Relaxed structures: ScAlBN3

In ScAlBN3, every Al atom was replaced by Ga or In. Each began in the structure of ScAlBN3, and the atoms and the lattice relaxed within its symmetry.

ScAlBN3 (P-3m1), unstable to distortion according to a learned potential, relaxed in r2SCAN (VASP):
{"group": "P-3m1", "cell": {"a": 3.524, "c": 11.518}, "sites": [["Al", "2d", "1/3", "2/3", 0.5782], ["B", "2d", "1/3", "2/3", 0.2544], ["N", "2d", "1/3", "2/3", 0.1134], ["N", "2d", "1/3", "2/3", 0.4082], ["N", "2d", "1/3", "2/3", 0.7329], ["Sc", "2d", "1/3", "2/3", 0.8988]]}

ScAlBN3 (P-3m1), unstable to distortion according to a learned potential, relaxed in PBEsol (VASP):
{"group": "P-3m1", "cell": {"a": 3.485, "c": 11.607}, "sites": [["Al", "2d", "1/3", "2/3", 0.5794], ["B", "2d", "1/3", "2/3", 0.2514], ["N", "2d", "1/3", "2/3", 0.111], ["N", "2d", "1/3", "2/3", 0.4078], ["N", "2d", "1/3", "2/3", 0.7348], ["Sc", "2d", "1/3", "2/3", 0.9001]]}

ScAlBN3 (P-3m1), unstable to distortion according to a learned potential, relaxed in PBE (CP2K):
{"group": "P-3m1", "cell": {"a": 3.515, "c": 11.711}, "sites": [["Al", "2d", "1/3", "2/3", 0.5799], ["B", "2d", "1/3", "2/3", 0.2508], ["N", "2d", "1/3", "2/3", 0.112], ["N", "2d", "1/3", "2/3", 0.4086], ["N", "2d", "1/3", "2/3", 0.7343], ["Sc", "2d", "1/3", "2/3", 0.898]]}

ScGaBN3 (P-3m1), unstable to distortion according to a learned potential, relaxed in PBEsol (VASP):
{"group": "P-3m1", "cell": {"a": 3.463, "c": 12.27}, "sites": [["B", "2d", "1/3", "2/3", 0.2351], ["Ga", "2d", "1/3", "2/3", 0.5922], ["N", "2d", "1/3", "2/3", 0.1041], ["N", "2d", "1/3", "2/3", 0.397], ["N", "2d", "1/3", "2/3", 0.7469], ["Sc", "2d", "1/3", "2/3", 0.9041]]}

ScGaBN3 (P-3m1), unstable to distortion according to a learned potential, relaxed in PBE (CP2K):
{"group": "P-3m1", "cell": {"a": 3.503, "c": 12.535}, "sites": [["B", "2d", "1/3", "2/3", 0.2314], ["Ga", "2d", "1/3", "2/3", 0.5973], ["N", "2d", "1/3", "2/3", 0.1039], ["N", "2d", "1/3", "2/3", 0.3919], ["N", "2d", "1/3", "2/3", 0.7502], ["Sc", "2d", "1/3", "2/3", 0.9037]]}

ScInBN3 (P-3m1), unstable to distortion according to a learned potential, relaxed in PBEsol (VASP):
{"group": "P-3m1", "cell": {"a": 3.67, "c": 12.837}, "sites": [["B", "2d", "1/3", "2/3", 0.218], ["In", "2d", "1/3", "2/3", 0.6065], ["N", "2d", "1/3", "2/3", 0.0987], ["N", "2d", "1/3", "2/3", 0.3431], ["N", "2d", "1/3", "2/3", 0.7678], ["Sc", "2d", "1/3", "2/3", 0.9138]]}

ScInBN3 (P-3m1), unstable to distortion according to a learned potential, relaxed in PBE (CP2K):
{"group": "P-3m1", "cell": {"a": 3.745, "c": 12.999}, "sites": [["B", "2d", "1/3", "2/3", 0.2156], ["In", "2d", "1/3", "2/3", 0.6093], ["N", "2d", "1/3", "2/3", 0.0989], ["N", "2d", "1/3", "2/3", 0.3381], ["N", "2d", "1/3", "2/3", 0.7702], ["Sc", "2d", "1/3", "2/3", 0.9137]]}

ScGaBN3 (P-3m1), held on the lattice of ScAlBN3, relaxed in r2SCAN (VASP):
{"group": "P-3m1", "cell": {"a": 3.526, "c": 11.513}, "sites": [["B", "2d", "1/3", "2/3", 0.2439], ["Ga", "2d", "1/3", "2/3", 0.5827], ["N", "2d", "1/3", "2/3", 0.1078], ["N", "2d", "1/3", "2/3", 0.3991], ["N", "2d", "1/3", "2/3", 0.7412], ["Sc", "2d", "1/3", "2/3", 0.9047]]}

ScGaBN3 (P-3m1), held on the lattice of ScAlBN3, relaxed in PBEsol (VASP):
{"group": "P-3m1", "cell": {"a": 3.484, "c": 11.611}, "sites": [["B", "2d", "1/3", "2/3", 0.2412], ["Ga", "2d", "1/3", "2/3", 0.5848], ["N", "2d", "1/3", "2/3", 0.1055], ["N", "2d", "1/3", "2/3", 0.3978], ["N", "2d", "1/3", "2/3", 0.743], ["Sc", "2d", "1/3", "2/3", 0.9058]]}

ScGaBN3 (P-3m1), held on the lattice of ScAlBN3, relaxed in PBE (CP2K):
{"group": "P-3m1", "cell": {"a": 3.514, "c": 11.714}, "sites": [["B", "2d", "1/3", "2/3", 0.2392], ["Ga", "2d", "1/3", "2/3", 0.5862], ["N", "2d", "1/3", "2/3", 0.1052], ["N", "2d", "1/3", "2/3", 0.3961], ["N", "2d", "1/3", "2/3", 0.7445], ["Sc", "2d", "1/3", "2/3", 0.9054]]}
